Relaxed structures: InGaBP3

One point defect at a time was put into InGaBP3: In vacancy; H interstitial. The perfect cell has 36 atoms. Its lattice was held, and the atoms relaxed.

InGaBP3 (Cm), relaxed in r2SCAN+D3(BJ)-ATM:
{"group": "Cm", "cell": {"a": 12.376, "b": 3.669, "c": 5.39, "beta": 115.78}, "sites": [["B", "2a", 0.3356, 0, 0.3272], ["Ga", "2a", 0.4936, 0.5, 0.9933], ["In", "2a", 0.1706, 0.5, 0.6665], ["P", "2a", 0.1827, 0, 0.9909], ["P", "2a", 0.3436, 0.5, 0.5352], ["P", "2a", 0.4739, 0, 0.237]]}

A neutral In vacancy in InGaBP3 (Cm), 36-atom cell, relaxed in r2SCAN:
35
Lattice="-6.2106 5.5272 0.0623 6.2106 5.5272 -0.0623 4.6129 0 -9.7767" pbc="T T T"
Ga 4.522 3.634 -9.76
Ga 10.732 5.578 -9.822
Ga 4.635 7.37 -9.771
P 8.457 5.492 -9.052
P 2.399 7.37 -9.066
P 2.246 3.72 -8.989
B 1.763 5.659 -8.088
B 1.763 9.08 -8.088
B 1.748 1.842 -7.99
P 6.014 3.14 -7.922
P -0.197 6.072 -7.859
P 6 7.37 -7.854
In 5.18 5.27 -6.509
P 2.856 1.842 -6.37
In -1.03 3.942 -6.446
P 2.646 5.535 -6.315
P 2.646 9.204 -6.315
Ga 8.463 5.602 -5.061
Ga 2.253 3.61 -4.999
Ga 2.169 7.37 -4.917
P 6.24 5.491 -4.2
P 0.029 3.721 -4.138
P -0.039 7.37 -4.144
B 5.659 7.37 -3.305
B -0.505 5.566 -3.16
B -0.505 9.173 -3.16
P 3.721 3.685 -3.119
P -2.49 5.527 -3.057
P 3.7 7.37 -3.117
In 2.868 5.513 -1.61
In -3.372 7.37 -1.56
P 0.286 1.842 -1.455
In -3.342 3.699 -1.548
P 0.359 5.508 -1.358
P 0.359 9.231 -1.358

A neutral In vacancy in InGaBP3 (Cm), 36-atom cell, relaxed in PBEsol:
35
Lattice="-6.1822 5.488 0.0637 6.1822 5.488 -0.0637 4.5944 0 -9.7422" pbc="T T T"
Ga 10.683 5.536 -9.776
Ga 4.501 3.611 -9.713
Ga 4.619 7.317 -9.73
P 8.41 5.453 -9.007
P 2.383 7.317 -9.027
P 2.228 3.694 -8.944
B 1.754 5.61 -8.065
B 1.754 9.024 -8.065
B 1.753 1.829 -7.971
P 5.99 3.101 -7.883
P -0.193 6.046 -7.819
P 5.986 7.317 -7.817
In 5.159 5.224 -6.485
P 2.89 1.829 -6.373
In -1.023 3.922 -6.421
P 2.633 5.493 -6.3
P 2.633 9.141 -6.3
Ga 8.426 5.573 -5.051
Ga 2.244 3.573 -4.987
Ga 2.153 7.317 -4.9
P 6.209 5.458 -4.177
P 0.027 3.689 -4.114
P -0.058 7.317 -4.135
B 5.635 7.317 -3.305
B -0.497 5.52 -3.155
B -0.497 9.115 -3.155
P 3.71 3.66 -3.115
P -2.473 5.487 -3.051
P 3.684 7.317 -3.108
In 2.856 5.472 -1.599
P 0.277 1.829 -1.453
In -3.326 3.675 -1.535
In -3.361 7.317 -1.55
P 0.356 5.468 -1.36
P 0.356 9.167 -1.36

A neutral In vacancy in InGaBP3 (Cm), 36-atom cell, relaxed in r2SCAN+D3(BJ)-ATM:
35
Lattice="-6.1906 5.5029 0.0628 6.1906 5.5029 -0.0628 4.5991 0 -9.7488" pbc="T T T"
Ga 10.696 5.554 -9.791
Ga 4.505 3.618 -9.728
Ga 4.624 7.337 -9.739
P 2.236 3.705 -8.962
P 8.427 5.467 -9.025
P 2.393 7.337 -9.041
B 1.757 5.633 -8.067
B 1.757 9.041 -8.067
B 1.747 1.834 -7.969
P 5.992 3.116 -7.896
P -0.198 6.055 -7.833
P 5.983 7.337 -7.825
In 5.163 5.241 -6.488
P 2.862 1.834 -6.356
In -1.027 3.93 -6.426
P 2.638 5.51 -6.298
P 2.638 9.164 -6.298
Ga 2.248 3.592 -4.985
Ga 8.439 5.58 -5.048
Ga 2.163 7.337 -4.904
P 6.222 5.469 -4.189
P 0.032 3.703 -4.126
P -0.041 7.337 -4.138
B 5.642 7.337 -3.301
B -0.501 5.541 -3.153
B -0.501 9.134 -3.153
P 3.71 3.668 -3.113
P 3.687 7.337 -3.109
P -2.481 5.503 -3.05
In 2.858 5.488 -1.605
In -3.364 7.337 -1.554
P 0.282 1.834 -1.451
In -3.333 3.684 -1.542
P 0.358 5.483 -1.353
P 0.358 9.191 -1.353

A neutral H interstitial in InGaBP3 (Cm), 36-atom cell, spin-polarized, relaxed in r2SCAN:
37
Lattice="-6.2106 5.5272 0.0623 6.2106 5.5272 -0.0623 4.6129 0 -9.7767" pbc="T T T"
P 8.551 5.52 -9.119
P 2.34 3.662 -9.022
P 2.34 7.348 -9.039
B 7.993 7.348 -8.166
B 1.8 5.529 -8.074
B 1.809 9.21 -8.117
P 6.05 3.71 -8.011
P 6.018 7.351 -8.049
P -0.158 5.529 -7.874
In 5.161 1.892 -6.568
In -0.97 3.647 -6.464
In 5.176 5.538 -6.531
P 2.727 9.253 -6.372
P 2.651 1.837 -6.322
P 2.636 5.534 -6.28
Ga 8.474 5.514 -5.004
Ga 2.364 7.449 -4.952
Ga 2.243 3.661 -4.915
P 0.15 7.917 -4.359
P 6.236 5.592 -4.21
P 0.011 3.454 -4.12
H -0.129 5.989 -3.918
B 5.717 3.876 -3.292
B 5.716 7.283 -3.251
B -0.562 5.099 -3.18
P 3.747 3.672 -3.11
P 3.738 7.327 -3.06
P -2.495 5.42 -3.044
In 2.846 5.473 -1.639
In -3.265 7.315 -1.602
In 2.855 9.168 -1.604
P 0.328 5.426 -1.454
P 0.406 1.794 -1.415
P 0.34 9.216 -1.432
Ga 6.184 5.505 -0.075
Ga -0.077 7.32 -0.127
Ga -0.036 3.642 -0.041

A neutral H interstitial in InGaBP3 (Cm), 36-atom cell, spin-polarized, relaxed in PBEsol:
37
Lattice="-6.1822 5.488 0.0637 6.1822 5.488 -0.0637 4.5944 0 -9.7422" pbc="T T T"
Ga 10.753 5.479 -9.799
P 8.509 5.492 -9.086
P 2.326 3.643 -8.981
P 2.326 7.3 -9.002
B 1.783 1.81 -8.082
B 1.805 9.152 -8.101
P 6.031 3.685 -7.988
B 1.798 5.492 -8.049
P 6 7.295 -8.036
P -0.147 5.507 -7.83
In 5.167 1.899 -6.486
In 5.148 5.5 -6.498
In -0.961 3.615 -6.436
P 2.722 9.191 -6.369
P 2.654 1.826 -6.314
P 2.62 5.506 -6.26
Ga 8.43 5.474 -4.995
Ga 2.23 3.634 -4.899
Ga 2.316 7.42 -4.93
P 0.128 7.821 -4.253
P 6.205 5.55 -4.192
P 0.009 3.396 -4.102
H -0.107 5.863 -3.958
B 5.694 3.864 -3.279
B -0.561 5.018 -3.179
B 5.691 7.216 -3.239
P 3.737 3.666 -3.102
P 3.728 7.286 -3.063
P -2.472 5.379 -3.048
In 2.823 5.452 -1.63
In -3.242 7.269 -1.598
In 2.837 9.11 -1.593
P 0.319 5.389 -1.473
P 0.411 1.784 -1.419
P 0.334 9.17 -1.427
Ga -0.083 7.272 -0.139
Ga -0.04 3.622 -0.042

A neutral H interstitial in InGaBP3 (Cm), 36-atom cell, spin-polarized, relaxed in r2SCAN+D3(BJ)-ATM:
37
Lattice="-6.1906 5.5029 0.0628 6.1906 5.5029 -0.0628 4.5991 0 -9.7488" pbc="T T T"
P 8.525 5.496 -9.093
P 2.335 3.647 -8.996
P 2.334 7.315 -9.013
B 1.797 5.504 -8.053
B 7.969 7.315 -8.146
B 1.805 9.169 -8.097
P 6.032 3.693 -7.989
P 5.999 7.318 -8.029
P -0.156 5.505 -7.851
In 5.144 1.883 -6.545
In 5.159 5.513 -6.51
In -0.967 3.63 -6.443
P 2.719 9.212 -6.355
P 2.643 1.83 -6.305
P 2.627 5.509 -6.262
Ga 8.447 5.49 -4.991
Ga 2.237 3.646 -4.9
Ga 2.355 7.415 -4.937
P 0.15 7.876 -4.341
P 6.217 5.567 -4.199
P 0.014 3.439 -4.109
H -0.126 5.969 -3.908
B 5.699 3.858 -3.283
B -0.559 5.077 -3.172
B 5.699 7.25 -3.243
P 3.735 3.656 -3.102
P 3.727 7.295 -3.053
P -2.487 5.397 -3.037
In 2.835 5.45 -1.632
In -3.256 7.283 -1.594
In 2.845 9.127 -1.598
P 0.326 5.404 -1.452
P 0.404 1.786 -1.411
P 0.338 9.176 -1.427
Ga 6.164 5.481 -0.073
Ga -0.077 7.289 -0.126
Ga -0.037 3.626 -0.04
